Ge2Sb2STe4 (R3m)

Ge2Sb2STe4 was built from Ge2Bi2STe4 (R3m; itself made from Ge2Bi2Te5 by substitution) by replacing Bi by Sb.

Method
The geometry is from rev-vdW-DF2 (VASP, 500 eV cutoff) under symmetry constraints. Single-point runs followed with r2SCAN+rVV10 (VASP).

Computing times, on virtual CPUs of a shared server
Method | k-points | One run
rev-vdW-DF2 (VASP) | 9×9×9 | 2.9 min on 12 CPUs
r2SCAN+rVV10 (VASP) | 9×9×9 | 16 min on 2 CPUs
One run is the wall time to compute the 9-atom cell from scratch, at fixed geometry with those k-points, plus any analysis of its bands, orbitals and charges, which differs between methods.

Spin-orbit coupling is left out of the properties listed below, though the crystal holds Te. The formation energy's elemental references include the S8 molecule.

Structure
Trigonal, R3m (No. 160, hexagonal axes), with a = 4.155 Å, c = 52.482 Å
S 3a (0, 0, 0.5996)
Ge 3a (0, 0, 0.9137), 3a (0, 0, 0.5093)
Te 3a (0, 0, 0.3953), 3a (0, 0, 0.2044), 3a (0, 0, 0.8017), 3a (0, 0, 0.9878)
Sb 3a (0, 0, 0.1001), 3a (0, 0, 0.6881)

Sb has 6 Te at 2.98 to 3.21 Å.

Properties
Band gap (eV): rev-vdW-DF2 gives 0.33, r2SCAN+rVV10 gives 0.43
Formation energy (eV/atom): rev-vdW-DF2 gives −0.120
Volume per atom (Å³): rev-vdW-DF2 gives 29.06
Harmonic-mean electron mass (m_e): r2SCAN+rVV10 gives 0.232
Harmonic-mean hole mass (m_e): r2SCAN+rVV10 gives 0.54

In rev-vdW-DF2 the gap is indirect; the valence edge is mainly Te p and S p.